Relaxed structures: WMoS3Se

In a sheet of WMoS3Se, every Mo atom was replaced by Ti, Sn or Re. Each began in the structure of WMoS3Se, and the atoms and the in-plane lattice relaxed within its symmetry.

A sheet of WMoS3Se, relaxed in r2SCAN+rVV10 (VASP):
6
Lattice="5.5487 0 0 0 3.2079 0 0 0 16.2979" pbc="T T F"
Se 0.926 1.604 6.514
S 3.701 0 6.68
W 5.527 0 8.226
Mo 2.794 1.604 8.223
S 3.7 0 9.784
S 0.922 1.604 9.751

A sheet of WTiS3Se, relaxed in r2SCAN (VASP):
6
Lattice="5.7686 0 0 0 3.2713 0 0 0 16.2483" pbc="T T F"
Se 0.937 1.636 6.545
S 3.843 0 6.66
W 5.683 0 8.204
Ti 2.999 1.636 8.213
S 0.951 1.636 9.659
S 3.855 0 9.76

A sheet of WSnS3Se, relaxed in r2SCAN (VASP):
6
Lattice="6.3976 0 0 0 3.4111 0 0 0 16.3057" pbc="T T F"
Se 0.878 1.706 6.602
S 4.534 0 6.665
Sn 3.235 1.706 8.172
W 6.32 0 8.279
S 0.829 1.706 9.73
S 4.463 0 9.771

A sheet of WSnS3Se, relaxed in PBEsol (GPAW):
6
Lattice="6.3659 0 0 0 3.3269 0 0 0 16.3057" pbc="T T F"
Se 0.857 1.663 6.566
S 4.501 0 6.675
Sn 3.163 1.663 8.207
W 6.287 0 8.257
S 0.868 1.663 9.724
S 4.483 0 9.789

A sheet of WReS3Se, relaxed in r2SCAN (VASP):
6
Lattice="5.537 0 0 0 3.3138 0 0 0 16.2652" pbc="T T F"
Se 0.924 1.657 6.5
S 3.678 0 6.753
W 0.05 0 8.213
Re 2.748 1.657 8.212
S 3.676 0 9.689
S 0.921 1.657 9.728

A sheet of WReS3Se, relaxed in r2SCAN+rVV10 (VASP):
6
Lattice="5.513 0 0 0 3.2976 0 0 0 16.2652" pbc="T T F"
Se 0.919 1.649 6.489
S 3.664 0 6.747
W 0.056 0 8.213
Re 2.729 1.649 8.212
S 3.662 0 9.694
S 0.915 1.649 9.739
